Relaxed structures: LiPS3

A uniaxial stress strained LiPS3 along [010]. Positive strain is tensile. The atoms and the rest of the lattice relaxed, so that the only stress is the imposed one.

LiPS3 (C2/m), -1% uniaxial strain along [010], relaxed in PBE (GPAW):
{"group": "C2/m", "cell": {"a": 11.317, "b": 7.097, "c": 6.753, "beta": 126.22}, "sites": [["Li", "4g", 0, 0.2421, 0], ["P", "4i", 0.1513, 0, 0.7265], ["S", "4h", 0, 0.2213, 0.5], ["S", "4i", 0.1778, 0.5, 0.2892], ["S", "4i", 0.1913, 0, 0.0598]]}

LiPS3 (C2/m), +1% uniaxial strain along [010], relaxed in PBE (GPAW):
{"group": "C2/m", "cell": {"a": 11.295, "b": 7.24, "c": 6.685, "beta": 126.17}, "sites": [["Li", "4g", 0, 0.2413, 0], ["P", "4i", 0.1517, 0, 0.7283], ["S", "4h", 0, 0.2172, 0.5], ["S", "4i", 0.1769, 0.5, 0.2869], ["S", "4i", 0.1919, 0, 0.0648]]}

LiPS3 (C2/m), +2% uniaxial strain along [010], relaxed in PBE (GPAW):
{"group": "C2/m", "cell": {"a": 11.279, "b": 7.312, "c": 6.651, "beta": 126.1}, "sites": [["Li", "4g", 0, 0.2408, 0], ["P", "4i", 0.1519, 0, 0.5746], ["S", "4h", 0, 0.2151, 0.5], ["S", "4i", 0.1765, 0.5, 0.0675], ["S", "4i", 0.192, 0, 0.3167]]}

LiPS3 (C2/m), +2% uniaxial strain along [010], other dimensions held, relaxed in PBE (GPAW):
{"group": "C2/m", "cell": {"a": 11.304, "b": 7.312, "c": 6.721, "beta": 126.19}, "sites": [["Li", "4g", 0, 0.2413, 0], ["P", "4i", 0.1513, 0, 0.7283], ["S", "4h", 0, 0.2151, 0.5], ["S", "4i", 0.1765, 0.5, 0.2842], ["S", "4i", 0.1904, 0, 0.0622]]}
